KCdP (P63/mmc)

The starting structure is a calculated one from the Open Quantum Materials Database.

HSE06: hybrid DFT (VASP), gave the structure
r2SCAN: meta-GGA DFT (VASP), relaxed for itself
PET-OMat-S: machine-learned potential, relaxed for itself

Computing times, on virtual CPUs of a shared Intel Xeon server
Method | k-points | One run
HSE06 (VASP) | 4×4×2 | not given
r2SCAN (VASP) | 7×7×3 | not given
TPSS (Quantum ESPRESSO) | 7×7×3 | 5.1 min on 2 CPUs
B3LYP (Quantum ESPRESSO) | 4×4×2 | 4.3 min on 16 CPUs
PET-OMat-S | n/a | under 1 s on 1 CPU
One run is the wall time to compute the 6-atom cell from scratch, at fixed geometry with those k-points, plus any analysis of its bands, orbitals and charges, which differs between methods. Semilocal runs correct the energies, forces and stresses of HSE06 (VASP) for a coarse k-mesh, and a single run's time leaves them out.

The formation energy's elemental references include orthorhombic P. The HSE06 k-mesh is coarse, which can put its gap about 0.05 eV off.

Property | HSE06 | r2SCAN | PET-OMat-S
Band gap (eV) | 1.02 | 0.73 | n/a
Formation energy (eV/atom) | −0.395 | −0.471 | −0.355
Volume per atom (Å³) | 28.22 | 27.75 | 28.95
Bulk modulus (GPa) | n/a | n/a | 28
Harmonic-mean electron mass (m_e) | n/a | 0.083 | n/a
Harmonic-mean hole mass (m_e) | n/a | 0.14 | n/a

In HSE06 the gap is direct; the valence edge is mainly P p; the conduction edge is mainly P s and Cd s. All-electron PBEsol in the program FLEUR disagrees on the band gap, giving 0.22 eV. GAM in the program VASP disagrees on the formation energy, giving −0.153 eV/atom.

At 0 K, HSE06 finds no imaginary vibration at the zone centre.

data_KCdP
_symmetry_space_group_name_H-M 'P63/mmc'
_symmetry_Int_Tables_number 194
_cell_length_a 4.402
_cell_length_b 4.402
_cell_length_c 10.087
_cell_angle_alpha 90
_cell_angle_beta 90
_cell_angle_gamma 120
loop_
_atom_site_label
_atom_site_fract_x
_atom_site_fract_y
_atom_site_fract_z
P1 0.6667 0.3333 0.25
K1 0 0 0
Cd1 0.3333 0.6667 0.25